Relaxed structures: TaC

Hydrostatic pressure was applied to TaC. The atoms and the lattice relaxed at each pressure.

TaC (Fm-3m), relaxed in revTPSS (VASP):
{"group": "Fm-3m", "cell": {"a": 4.454}, "sites": [["C", "4b", 0, 0, 0.5], ["Ta", "4a", 0, 0, 0]]}

TaC (Fm-3m), at 2 GPa, relaxed in PBEsol (Quantum ESPRESSO):
{"group": "Fm-3m", "cell": {"a": 4.43}, "sites": [["C", "4b", 0, 0, 0.5], ["Ta", "4a", 0, 0, 0]]}

TaC (Fm-3m), at 2 GPa, relaxed in PBE (ABINIT):
{"group": "Fm-3m", "cell": {"a": 4.467}, "sites": [["C", "4b", 0, 0, 0.5], ["Ta", "4a", 0, 0, 0]]}

TaC (Fm-3m), at 2 GPa, relaxed in revTPSS (VASP):
{"group": "Fm-3m", "cell": {"a": 4.445}, "sites": [["C", "4b", 0, 0, 0.5], ["Ta", "4a", 0, 0, 0]]}

TaC (Fm-3m), at 2 GPa, relaxed in LDA (SIESTA):
{"group": "Fm-3m", "cell": {"a": 4.403}, "sites": [["C", "4b", 0, 0, 0.5], ["Ta", "4a", 0, 0, 0]]}

TaC (Fm-3m), at 4 GPa, relaxed in PBEsol (Quantum ESPRESSO):
{"group": "Fm-3m", "cell": {"a": 4.422}, "sites": [["C", "4b", 0, 0, 0.5], ["Ta", "4a", 0, 0, 0]]}

TaC (Fm-3m), at 4 GPa, relaxed in PBE (ABINIT):
{"group": "Fm-3m", "cell": {"a": 4.459}, "sites": [["C", "4b", 0, 0, 0.5], ["Ta", "4a", 0, 0, 0]]}

TaC (Fm-3m), at 4 GPa, relaxed in revTPSS (VASP):
{"group": "Fm-3m", "cell": {"a": 4.437}, "sites": [["C", "4b", 0, 0, 0.5], ["Ta", "4a", 0, 0, 0]]}

TaC (Fm-3m), at 6 GPa, relaxed in PBEsol (Quantum ESPRESSO):
{"group": "Fm-3m", "cell": {"a": 4.414}, "sites": [["C", "4b", 0, 0, 0.5], ["Ta", "4a", 0, 0, 0]]}

TaC (Fm-3m), at 6 GPa, relaxed in PBE (ABINIT):
{"group": "Fm-3m", "cell": {"a": 4.45}, "sites": [["C", "4b", 0, 0, 0.5], ["Ta", "4a", 0, 0, 0]]}

TaC (Fm-3m), at 6 GPa, relaxed in revTPSS (VASP):
{"group": "Fm-3m", "cell": {"a": 4.428}, "sites": [["C", "4b", 0, 0, 0.5], ["Ta", "4a", 0, 0, 0]]}

TaC (Fm-3m), at 6 GPa, relaxed in LDA (SIESTA):
{"group": "Fm-3m", "cell": {"a": 4.388}, "sites": [["C", "4b", 0, 0, 0.5], ["Ta", "4a", 0, 0, 0]]}

TaC (Fm-3m), at 8 GPa, relaxed in PBEsol (Quantum ESPRESSO):
{"group": "Fm-3m", "cell": {"a": 4.406}, "sites": [["C", "4b", 0, 0, 0.5], ["Ta", "4a", 0, 0, 0]]}

TaC (Fm-3m), at 8 GPa, relaxed in PBE (ABINIT):
{"group": "Fm-3m", "cell": {"a": 4.441}, "sites": [["C", "4b", 0, 0, 0.5], ["Ta", "4a", 0, 0, 0]]}

TaC (Fm-3m), at 8 GPa, relaxed in revTPSS (VASP):
{"group": "Fm-3m", "cell": {"a": 4.42}, "sites": [["C", "4b", 0, 0, 0.5], ["Ta", "4a", 0, 0, 0]]}
